Crystal record: MgZnSnO4 (Cm)

MgZnSnO4 was modelled from Zn2HfO4 (C2/m) by replacing 50% of the Zn by Mg in an ordered pattern, then replacing Hf by Sn.

The geometry is from r2SCAN (VASP, 520 eV cutoff) under symmetry constraints. Single-point runs followed with the hybrid HSE06 (VASP). Values from PBEsol (GPAW) follow a separate relaxation.

Computing times, on virtual CPUs of a shared Intel Xeon server
Method | k-points | One run
r2SCAN (VASP) | 8×8×5 | not given
PBEsol (GPAW) | 8×8×5 | 6.8 min on 4 CPUs
r2SCAN+rVV10 (VASP) | 8×8×5 | not given
r2SCAN0 (VASP) | 5×5×3 | not given
HSE06 (VASP) | 5×5×3 | not given
HSE06+BSE (VASP) | 8×8×5 | not given
One run is the wall time to compute the 7-atom cell from scratch, at fixed geometry with those k-points, plus any analysis of its bands, orbitals and charges, which differs between methods. The time of a method with +BSE in its name includes its semilocal bands and screening, but not the run whose gap it borrows.

Optical values are for the mean permittivity over polarisations, from direct transitions, broadened by 0.1 eV or more, and lack excitons, local fields and phonons. They have a k-mesh of their own (14×14×10), which can leave them a few per cent off. For HSE06 they come from the transitions of r2SCAN, all moved by the difference between the direct gaps, which can jump by a few tenths of an eV where that gap changes its k-point or its bands. The onset of absorption is not the band gap. In tests on known crystals, it was typically 23% too low in PBEsol and 8% too low in r2SCAN, but 9% too high with the hybrid HSE06. In tests on transparent crystals, the index at 589 nm was typically 11% too high in PBEsol and 6% too high in r2SCAN, and 3 or 4% off with the hybrid HSE06.

{"space_group": "Cm (No. 8)", "abc_angstrom": [11.105, 3.268, 5.139], "angles": [90, 107.75, 90], "sites": [["O", "2a", 0.8415, 0, 0.6678], ["O", "2a", 0.1555, 0, 0.3362], ["O", "2a", 0.5644, 0, 0.819], ["O", "2a", 0.4434, 0, 0.1953], ["Mg", "2a", 0.6481, 0, 0.5398], ["Zn", "2a", 0.3465, 0, 0.4447], ["Sn", "2a", 0.0007, 0, 0.9971]]}

Property | r2SCAN | HSE06 | PBEsol
Band gap (eV) | 2.45 | 3.61 | 1.85
Formation energy (eV/atom) | −2.110 | n/a | −1.923
Volume per atom (Å³) | 12.69 | n/a | 12.70
Onset of strong absorption (10 per μm), in eV | 4.16 | 4.84 | 3.57
Reflectance at 589 nm (%) | 9.8 | 8.1 | 12.8

In r2SCAN the gap is direct; the valence edge is mainly O p; the conduction edge is mainly Sn s and O s. r2SCAN0 typically makes a semiconductor's gap 0.7 eV too wide. The hybrid r2SCAN0 in the program VASP disagrees on the band gap, giving 4.68 eV. Excitons were added by the Bethe-Salpeter equation (HSE06+BSE, in VASP), on r2SCAN bands moved rigidly to the gap of HSE06. The equation's k-mesh and limited bands can put its refractive index 5% off, or 10% near the absorption edge. HSE06's gap is often 1 to 3 eV too narrow in a wide-gap crystal, and about 1 eV in a thin film, which puts the excitons too low by as much, and an index up to 15% too high. In HSE06+BSE, the mean refractive index at 589 nm is 1.96.

At 0 K, the machine-learned potential MACE-MPA-0+D3(BJ) finds no imaginary vibration in a supercell of 56 atoms.